Sc3GaPb (Pm-3m)

Sc3GaPb was derived from Sc3BPb (Pm-3m) by replacing B by Ga.

How was it computed?
VASP relaxed the cell in PBEsol, with PBE PAW potentials (Sc_sv, Ga_d, Pb_d), a 520 eV cutoff, Gaussian smearing of 0.1 eV. A copy was also relaxed with the machine-learned potential PET-OMAD-S and LDA (Quantum ESPRESSO).

Computing times, on virtual CPUs of a shared Intel Xeon server
Method | k-points | One run
PBEsol (VASP) | 8×8×8 | not given
LDA (Quantum ESPRESSO) | 8×8×8 | 96 s on 2 CPUs
r2SCAN+rVV10 (VASP) | 8×8×8 | not given
PET-OMAD-S | n/a | under 1 s on 1 CPU
One run is the wall time to compute the 5-atom cell from scratch, at fixed geometry with those k-points, plus any analysis of its bands, orbitals and charges, which differs between methods.

A machine-learned potential finds that this structure, once disturbed, distorts and gains at least 54 meV per atom.

What does the calculation predict?
Property | Method and value
Formation energy (eV/atom) | PBEsol gives −0.207, PET-OMAD-S gives −0.226, LDA gives −0.225
Volume per atom (Å³) | PBEsol gives 25.01, PET-OMAD-S gives 24.98, LDA gives 24.01
Bulk modulus (GPa) | PBEsol gives 59, PET-OMAD-S gives 56, LDA gives 64
Shear modulus (GPa) | PBEsol gives 37, PET-OMAD-S gives 40, LDA gives 39
Debye temperature from elasticity (K) | PBEsol gives 295, PET-OMAD-S gives 304, LDA gives 301
Highest TO phonon at Γ (cm⁻¹) | PBEsol gives 353, PET-OMAD-S gives 351, LDA gives 363

It has no band gap in PBEsol.

What is known of its stability?
At 0 K, PBEsol finds no imaginary vibration at the zone centre, though PET-OMAD-S finds it unstable, with imaginary vibration in a supercell of 40 atoms (down to 70i cm⁻¹).

Where are the atoms?
Cubic, Pm-3m (No. 221), with a = 5.001 Å
Ga 1b (1/2, 1/2, 1/2)
Sc 3c (0, 1/2, 1/2)
Pb 1a (0, 0, 0)